Computed properties of TiZr2Se3S3 (P1)

TiZr2Se3S3 was derived from HfZr2Se6 (P-31m) by replacing 50% of the Se by S in an ordered pattern, then replacing Hf by Ti.

Structure relaxed by r2SCAN+D3(BJ) in our DFT code. Relaxed separately: the hybrid HSE06+D3(BJ) (our DFT code) and rVV10 (our DFT code).

Computing times, on virtual CPUs of a shared Intel Xeon server
Method | k-points | One run
r2SCAN+D3(BJ) (our DFT code) | 5×5×5 | 4.7 min on 4 CPUs
rVV10 (our DFT code) | 5×5×5 | 3 min on 2 CPUs
mBJ (VASP) | 5×5×5 | not given
HISS (our DFT code) | 3×3×3 | 5.6 min on 1 CPU
HSE06+D3(BJ) (our DFT code) | 3×3×3 | 3.3 min on 2 CPUs
One run is the wall time to compute the 9-atom cell from scratch, at fixed geometry with those k-points, plus any analysis of its bands, orbitals and charges, which differs between methods. Semilocal runs correct the energies, forces and stresses of HSE06+D3(BJ) (our DFT code) for a coarse k-mesh, and a single run's time leaves them out.

The formation energy's elemental references include the S8 molecule. HSE06+D3(BJ) (our DFT code): In tests on layered crystals, this functional made a layer's own lattice about 1% too small, and put the layers about 3% too close. The HSE06+D3(BJ) k-mesh is coarse, which can put its gap about 0.05 eV off.

The crystal is triclinic (P1). Its primitive cell in extended XYZ format, in Å:
9
Lattice="6.3307 0.0055 -0.0197 -3.1608 5.4602 0.0559 -0.0182 0.0487 5.9998" pbc="T T T"
Se -1.111 5.454 1.613
Se 4.28 0.05 4.397
Se 2.146 3.71 1.582
S 5.309 1.736 1.378
S -2.177 3.791 4.628
S 1.01 1.804 4.592
Zr -0.037 3.651 5.996
Zr 3.157 1.89 5.967
Ti -0.005 0.069 5.991

Property | r2SCAN+D3(BJ) | HSE06+D3(BJ) | rVV10
Band gap (eV) | 0.51 | 0.60 | 0.19
Formation energy (eV/atom) | −1.617 | −1.595 | −1.411
Volume per atom (Å³) | 23.05 | 21.54 | 23.55
Bulk modulus (GPa) | n/a | n/a | 37
Harmonic-mean hole mass (m_e) | 0.51 | 0.39 | n/a
Shear modulus (GPa) | n/a | n/a | 23

In r2SCAN+D3(BJ) the gap is indirect; the valence edge is mainly Se p and S p; the conduction edge is mainly Ti d and Zr d. The hybrid HISS in our DFT code disagrees on the band gap, giving 1.28 eV.

At 0 K, r2SCAN+D3(BJ) finds no imaginary vibration at the zone centre.